Relaxed structures: MgZnPbSnTe4

In MgZnPbSnTe4, every Zn atom was replaced by Cd or Hg. Each began in the structure of MgZnPbSnTe4, and the atoms and the lattice relaxed within its symmetry.

MgCdPbSnTe4 (P2/m), relaxed in PBEsol (VASP):
{"group": "P2/m", "cell": {"a": 7.544, "b": 4.373, "c": 7.582, "beta": 109.64}, "sites": [["Cd", "1a", 0, 0, 0], ["Mg", "1f", 0, 0.5, 0.5], ["Pb", "1g", 0.5, 0, 0.5], ["Sn", "1e", 0.5, 0.5, 0], ["Te", "2m", 0.2302, 0, 0.7436], ["Te", "2n", 0.2276, 0.5, 0.242]]}

MgHgPbSnTe4 (P2/m), relaxed in r2SCAN (VASP):
{"group": "P2/m", "cell": {"a": 7.669, "b": 4.408, "c": 7.717, "beta": 110.19}, "sites": [["Hg", "1a", 0, 0, 0], ["Mg", "1f", 0, 0.5, 0.5], ["Pb", "1g", 0.5, 0, 0.5], ["Sn", "1e", 0.5, 0.5, 0], ["Te", "2m", 0.2335, 0, 0.7386], ["Te", "2n", 0.2298, 0.5, 0.2451]]}

MgHgPbSnTe4 (P2/m), relaxed in PBEsol (VASP):
{"group": "P2/m", "cell": {"a": 7.554, "b": 4.359, "c": 7.624, "beta": 110.14}, "sites": [["Hg", "1a", 0, 0, 0], ["Mg", "1f", 0, 0.5, 0.5], ["Pb", "1g", 0.5, 0, 0.5], ["Sn", "1e", 0.5, 0.5, 0], ["Te", "2m", 0.2337, 0, 0.7407], ["Te", "2n", 0.2298, 0.5, 0.2443]]}

MgCdPbSnTe4 (P2/m), held on the lattice of MgZnPbSnTe4, relaxed in r2SCAN (VASP):
{"group": "P2/m", "cell": {"a": 7.531, "b": 4.332, "c": 7.578, "beta": 109.24}, "sites": [["Cd", "1a", 0, 0, 0], ["Mg", "1e", 0.5, 0.5, 0], ["Pb", "1g", 0.5, 0, 0.5], ["Sn", "1f", 0, 0.5, 0.5], ["Te", "2m", 0.2578, 0, 0.7706], ["Te", "2n", 0.2434, 0.5, 0.2278]]}

MgCdPbSnTe4 (P2/m), held on the lattice of MgZnPbSnTe4, relaxed in PBEsol (VASP):
{"group": "P2/m", "cell": {"a": 7.454, "b": 4.294, "c": 7.462, "beta": 109.26}, "sites": [["Cd", "1a", 0, 0, 0], ["Mg", "1e", 0.5, 0.5, 0], ["Pb", "1g", 0.5, 0, 0.5], ["Sn", "1f", 0, 0.5, 0.5], ["Te", "2m", 0.2565, 0, 0.7702], ["Te", "2n", 0.2426, 0.5, 0.2276]]}
